Nb2NiBi (P21/m)

Nb2NiBi was built from Nb2NiAs (P21/m) by replacing As by Bi.

r2SCAN: meta-GGA DFT, gave the structure
HSE06: hybrid DFT, relaxed for itself
PBEsol: plane-wave DFT, relaxed for itself

Computing times, on virtual CPUs of a shared AMD EPYC server
Method | k-points | One run
r2SCAN | 7×10×5 | 1.8 min on 1 CPU
PBEsol | 7×10×5 | 65 s on 1 CPU
r2SCAN (second run) | 7×10×5 | 60 s on 1 CPU
HSE06 | 6×8×4 | 93 s on 4 CPUs
HISS | 6×8×4 | 80 s on 4 CPUs
One run is the wall time to compute the 8-atom cell from scratch, at fixed geometry with those k-points, plus any analysis of its bands, orbitals and charges, which differs between methods.

The cell's proportions changed by 26% as it relaxed. A machine-learned potential finds that this structure, once disturbed, distorts and gains at least 13 meV per atom. The properties listed below are for a state with no moment on Ni. HSE06 tends to make a metal's bands too wide and its moments too large, so a GGA is often nearer to measurement. The density of states is a broadened average over interpolated bands, and can be 20% or more from the value at the Fermi level itself.

The crystal is monoclinic (P21/m). Its primitive cell in POSCAR format:
Nb2NiBi
1.0
6.0323 0 0.3649
0 3.6964 0
-2.3582 0 6.4233
Ni Bi Nb
2 2 4
Direct
0.6958 0.75 0.2956
0.3042 0.25 0.7044
0.6131 0.75 0.7891
0.3869 0.25 0.2109
0.1482 0.75 0.4215
0.8518 0.25 0.5785
0.1237 0.75 0.8896
0.8763 0.25 0.1104

At 0 K, PBEsol finds no imaginary vibration at the zone centre. In r2SCAN it is unstable against its elements.

Property | r2SCAN | HSE06 | PBEsol
Formation energy (eV/atom) | 0.098 | 0.043 | 0.087
Volume per atom (Å³) | 18.30 | 17.95 | 17.86
Bulk modulus (GPa) | 142 | 150 | 147
Density of states at E_F (states/eV per atom) | 0.81 | 0.53 | 0.84
Shear modulus (GPa) | 34 | n/a | 34
Debye temperature from elasticity (K) | 233 | n/a | 230

It has no band gap in r2SCAN, and the states at the Fermi level are mainly Nb d and Ni d. It has none in HSE06 or HISS either. The machine-learned potential PET-OMat-S has no result, as it relaxes the crystal to another structure.